Relaxed structures: Pb3Sn2S4Se

In Pb3Sn2S4Se, one Pb atom in 15 (site 3 of 3) was replaced by Cu, Ge or Bi. All runs used one cell of 50 atoms, in which the atoms and the lattice relaxed.

Pb3Sn2S4Se (C2), relaxed in r2SCAN:
{"group": "C2", "cell": {"a": 7.296, "b": 21.051, "c": 4.214, "beta": 125.28}, "sites": [["Pb", "2a", 0, 0.2015, 0], ["Pb", "2a", 0, 0.5977, 0], ["Pb", "2a", 0, 0.7977, 0], ["S", "2b", 0, 0.099, 0.5], ["S", "2b", 0, 0.3019, 0.5], ["S", "2b", 0, 0.4967, 0.5], ["S", "2b", 0, 0.6977, 0.5], ["Se", "2b", 0, 0.903, 0.5], ["Sn", "2a", 0, 0.0039, 0], ["Sn", "2a", 0, 0.401, 0]]}

Pb3Sn2S4Se (C2), relaxed in PBEsol:
{"group": "C2", "cell": {"a": 7.208, "b": 20.807, "c": 4.162, "beta": 125.26}, "sites": [["Pb", "2a", 0, 0.2013, 0], ["Pb", "2a", 0, 0.5972, 0], ["Pb", "2a", 0, 0.7973, 0], ["S", "2b", 0, 0.0995, 0.5], ["S", "2b", 0, 0.3026, 0.5], ["S", "2b", 0, 0.4968, 0.5], ["S", "2b", 0, 0.6978, 0.5], ["Se", "2b", 0, 0.9032, 0.5], ["Sn", "2a", 0, 0.004, 0], ["Sn", "2a", 0, 0.4004, 0]]}

Cu substituting for Pb (site 3 of 3) in Pb3Sn2S4Se (C2), 1 in 15, relaxed in r2SCAN:
50
Lattice="-8.4313 -5.9292 0 6.3457 -2.9958 10.6408 -6.3457 2.9958 10.6408" pbc="T T T"
S -4.223 -3.033 0.188
Sn -6.144 -2.975 2.075
Sn -2.251 -2.946 2.076
S -4.179 -2.973 4.002
Pb -4.207 -5.942 4.324
S 0.009 -2.977 4.347
Pb -0.005 -0.062 4.318
Pb -4.224 0.035 4.296
S -6.458 -5.931 6.317
S -2.127 -0.003 6.271
Pb -2.049 -3.011 6.38
Pb -10.552 -2.946 6.411
Pb 2.067 -2.943 6.38
Pb -6.283 -3.005 6.47
S -6.337 0.019 6.474
S 0.009 -2.977 8.344
Pb -8.348 -5.935 8.423
Pb -0.066 -5.948 8.423
S -8.236 -2.999 8.463
S -4.323 -2.891 8.519
Pb -4.254 -0.035 8.506
Cu -4.207 -5.942 10.338
Sn -6.286 -2.897 10.382
S -6.361 -6.006 10.465
S -2.053 -5.877 10.465
S -6.337 0.019 10.491
Sn -2.126 -3.152 10.57
Sn 2.144 -2.802 10.57
Sn -10.552 -2.946 10.724
S -2.105 0.074 10.829
Se 0.009 -2.977 12.578
Se -12.575 -2.999 12.679
Se -4.099 -3.045 12.659
Se -8.53 -2.893 12.679
Se 4.117 -2.91 12.659
Sn -4.077 -0.012 12.717
Sn -0.183 0.017 12.716
Sn -4.207 -5.942 13.12
S -2.149 0.015 14.643
S -6.15 -5.947 14.9
S -2.263 -5.937 14.9
Pb -2.104 -2.993 14.936
Pb -6.323 -2.897 14.959
S -4.201 -2.956 16.912
S -8.301 -2.957 16.958
Pb -8.476 -5.883 17.111
S -6.523 -5.889 19.104
Pb -2.073 -2.923 19.147
S -2.005 -0.067 19.16
Sn -0.042 -0.061 21.023

Cu substituting for Pb (site 3 of 3) in Pb3Sn2S4Se (C2), 1 in 15, relaxed in PBEsol:
50
Lattice="-8.2466 -5.8482 0 6.1952 -2.9386 10.4633 -6.1952 2.9386 10.4633" pbc="T T T"
S -4.117 -2.923 0.028
Sn -6.116 -2.92 2.143
S -4.148 -2.93 4.044
Pb -4.145 0.015 4.242
Pb -4.119 -5.854 4.291
Pb 0.014 -0.02 4.258
S -6.234 -5.85 6.233
Pb -6.157 -2.967 6.319
Pb -2.078 -2.98 6.296
Pb -10.314 -2.915 6.287
Pb 2.086 -2.88 6.296
S -2.09 -0.005 6.269
S -8.244 -2.931 8.334
S 0.004 -2.93 8.279
Pb -0.019 -5.862 8.355
Pb -8.219 -5.846 8.355
S -4.123 -2.947 8.368
S 4.131 -2.913 8.368
Pb -4.126 -0.054 8.417
Cu -4.119 -5.854 9.814
Sn -6.156 -2.97 10.342
Sn -2.09 -2.966 10.343
Sn 2.098 -2.894 10.343
S -2.041 -5.863 10.386
S -6.197 -5.845 10.386
Sn -10.314 -2.915 10.379
S -6.191 0.009 10.503
S -2.07 0.001 10.491
Se -12.373 -2.92 12.442
Se -8.256 -2.911 12.442
Se -4.099 -2.939 12.413
Se 0.004 -2.93 12.43
Se 4.107 -2.921 12.413
Sn -8.24 0.011 12.515
Sn -4.143 0.007 12.515
Sn -0.071 -0.001 12.606
Sn -4.119 -5.854 12.667
S -6.191 0.009 14.539
S -2.039 0.009 14.507
S -6.195 -5.858 14.555
S -2.044 -5.85 14.555
Pb -6.201 -2.901 14.721
Pb -2.042 -2.936 14.706
S -8.199 -2.92 16.697
S -4.097 -2.916 16.733
S 0.004 -2.93 16.739
Pb -8.276 -5.803 16.783
S -6.189 -5.839 18.797
Pb -2.061 -2.867 18.88
Sn -8.278 -5.799 20.806

Ge substituting for Pb (site 3 of 3) in Pb3Sn2S4Se (C2), 1 in 15, relaxed in r2SCAN:
50
Lattice="-8.4967 -5.9653 0 6.3565 -2.96 10.646 -6.3565 2.96 10.646" pbc="T T T"
Sn -2.266 -3.016 2.078
Sn -6.358 -2.955 2.306
S -4.303 -2.992 3.984
S -8.263 -2.983 4.235
Pb -4.255 -5.956 4.35
S -0.006 -2.974 4.413
Pb 0.001 -0.044 4.395
S -6.537 -5.968 6.388
Pb -10.611 -2.996 6.442
Pb -6.398 -3.029 6.424
Pb -2.043 -2.998 6.402
Pb 2.03 -2.949 6.402
S -2.01 0.005 6.469
S -0.006 -2.974 8.318
S -8.475 -2.983 8.355
Pb -8.472 -5.957 8.503
Pb -0.038 -5.955 8.503
Pb -8.463 -0.029 8.581
Pb -4.263 0.002 8.581
S -4.239 -3.052 8.714
S 4.227 -2.895 8.714
Ge -4.255 -5.956 8.907
S -2.46 -5.972 10.537
S -6.049 -5.94 10.537
Sn -6.246 -2.932 10.549
S -6.363 -0.014 10.538
Sn 2.238 -3.033 10.589
Sn -2.251 -2.914 10.589
S -10.426 -0.015 10.69
S -2.3 -0.012 10.69
Sn -10.611 -2.996 10.761
Sn -4.255 -5.956 12.581
Se -4.214 -2.984 12.599
Se 4.201 -2.963 12.599
Se -12.635 -3.008 12.743
Se -8.587 -2.985 12.743
Sn -4.103 0.029 12.724
Se -0.006 -2.974 12.862
Sn -0.011 -0.032 12.952
S -2.067 0.005 14.63
S -6.603 -5.969 14.881
Pb -2.073 -3.031 14.985
Pb -6.37 -2.943 15.041
Pb 2.06 -2.916 14.985
S -8.329 -2.984 17.034
S -0.006 -2.974 16.974
Pb -8.468 -5.924 17.07
S -4.359 -2.992 17.115
S -6.391 -5.969 19.001
Sn -0.124 -0.056 21.195

Ge substituting for Pb (site 3 of 3) in Pb3Sn2S4Se (C2), 1 in 15, relaxed in PBEsol:
50
Lattice="-8.3108 -5.8661 0 6.2331 -2.9331 10.3926 -6.2331 2.9331 10.3926" pbc="T T T"
S -4.125 -2.925 0.038
Sn -6.206 -2.928 2.145
S -4.211 -2.934 4.009
Pb -4.166 0.02 4.238
Pb -4.155 -5.866 4.27
Pb 0.025 -0.012 4.269
Pb -10.389 -2.933 6.243
S -6.233 0 6.25
S -6.244 -5.867 6.279
S -2.067 -5.865 6.279
Pb -6.233 -2.959 6.264
Pb -2.073 -2.966 6.254
Pb 2.073 -2.9 6.254
S -2.054 -0.005 6.285
S 0 -2.933 8.235
S -4.148 -3.068 8.341
S -12.463 -2.963 8.281
S -8.314 -2.903 8.281
S 4.148 -2.798 8.341
Pb -8.282 -5.859 8.377
Pb -0.029 -5.874 8.377
Pb -8.313 0.038 8.393
Pb -4.153 -0.038 8.393
Ge -4.155 -5.866 8.575
S -6.02 -5.864 10.284
S -2.29 -5.868 10.284
Sn -6.203 -2.94 10.316
Sn -2.122 -2.934 10.325
Sn 2.122 -2.932 10.325
Sn -10.389 -2.933 10.351
S -6.233 0 10.421
S -2.108 -0.008 10.431
Se -12.456 -2.93 12.391
Se -8.321 -2.936 12.391
Se -4.149 -2.932 12.371
Se 0 -2.933 12.408
Se 4.149 -2.934 12.371
Sn -4.155 -5.866 12.462
Sn -8.317 -0.01 12.472
Sn -4.15 0.01 12.472
Sn -0.027 -0.005 12.538
S -2.022 0.001 14.401
S -6.275 -5.866 14.468
S -2.035 -5.866 14.468
S -6.233 0 14.497
Pb -2.068 -2.954 14.63
Pb -6.258 -2.921 14.661
Pb -8.311 -5.84 16.656
S -4.179 -2.928 16.677
Sn -0.031 0.007 20.708

Bi substituting for Pb (site 3 of 3) in Pb3Sn2S4Se (C2), 1 in 15, relaxed in r2SCAN:
50
Lattice="-8.509 -5.9266 0 6.4085 -3.002 10.4923 -6.4085 3.002 10.4923" pbc="T T T"
Se -6.434 -5.926 2.043
Sn -6.371 -2.931 2.282
S -4.406 -2.964 4.142
S -8.361 -2.956 4.158
Pb -8.499 -5.92 4.256
Pb -4.244 -5.942 4.251
Pb -4.29 0.027 4.262
S -6.346 -5.937 6.348
S -2.142 -5.948 6.348
Pb -2.102 -2.987 6.304
Pb 2.124 -2.971 6.304
Pb -10.652 -2.94 6.306
Pb -6.386 -2.948 6.286
S -2.118 0.003 6.409
S 0.011 -2.979 8.297
Pb 0.058 -5.947 8.443
S -4.144 -3.07 8.419
S -12.648 -2.962 8.384
S -8.657 -2.918 8.384
S 4.166 -2.887 8.419
Pb -8.547 -0.007 8.435
Pb -0.037 -0.011 8.443
Pb -4.248 0.053 8.435
Bi -4.244 -5.942 8.477
S -2.321 -6.023 10.448
S -6.167 -5.861 10.448
Sn 2.191 -3.129 10.421
Sn -10.652 -2.94 10.359
Sn -2.169 -2.829 10.421
S -2.21 -0.038 10.448
Sn -2.127 -8.883 10.487
Sn -6.361 -3.002 10.487
S -6.398 0.023 10.645
Sn -4.244 -5.942 12.441
Se -8.462 -2.956 12.535
Se -4.279 -2.958 12.476
Se 4.301 -3 12.476
Se 0.011 -2.979 12.605
Sn -8.415 -0.004 12.551
Sn -4.381 0.051 12.551
Sn -0.016 -0.025 12.774
S -6.398 0.023 14.578
S -1.981 0.009 14.635
S -6.535 -5.926 14.651
Pb -6.397 -2.962 14.749
Pb -2.097 -2.982 14.754
S 0.011 -2.979 16.739
Pb -0.001 -0.007 16.779
S -4.269 -2.959 16.902
S -4.177 -2.917 20.941

Bi substituting for Pb (site 3 of 3) in Pb3Sn2S4Se (C2), 1 in 15, relaxed in PBEsol:
50
Lattice="-8.3962 -5.9155 0 6.2645 -2.9116 10.3471 -6.2645 2.9116 10.3471" pbc="T T T"
S -4.19 -2.955 0.065
Sn -6.251 -2.965 2.098
S -4.238 -2.955 4.036
Pb -4.211 -5.897 4.194
Pb -4.186 -0.006 4.204
Pb -0.002 -0.001 4.197
Pb -6.303 -2.961 6.185
Pb -2.094 -2.943 6.183
S -6.252 -5.907 6.311
S -2.17 -5.887 6.311
S -6.278 -0.028 6.26
S -2.088 -0.012 6.256
Pb -0.015 -5.883 8.343
S -4.197 -3.052 8.282
S -12.564 -3.029 8.28
S -8.387 -2.942 8.28
S -0.013 -2.939 8.263
S 4.171 -2.827 8.282
Pb -8.368 -0.047 8.34
Pb -4.187 -0.009 8.34
Pb -0.011 0.005 8.343
Bi -4.211 -5.897 8.35
S -6.218 -5.909 10.33
S -2.205 -5.885 10.33
Sn -10.476 -2.985 10.276
Sn -6.295 -2.958 10.276
Sn -2.106 -2.941 10.277
Sn 2.08 -2.937 10.277
S -6.278 -0.028 10.402
S -2.101 -0.012 10.412
Se -12.569 -2.988 12.349
Se -8.382 -2.982 12.349
Se -0.013 -2.939 12.347
Sn -4.211 -5.897 12.422
Se -4.21 -2.955 12.363
Se 4.184 -2.924 12.363
Sn -8.367 -0.04 12.406
Sn -4.188 -0.015 12.406
Sn -0.04 -0.002 12.445
S -6.314 -5.901 14.421
S -2.108 -5.893 14.421
S -6.278 -0.028 14.431
S -2.053 -0.012 14.383
Pb -6.289 -2.966 14.544
Pb -2.105 -2.961 14.551
Pb -4.211 -5.897 16.532
Pb -4.196 -0.024 16.53
Pb 0.013 -0.006 16.532
S -4.202 -2.955 16.604
Sn 0.004 -0.009 20.623
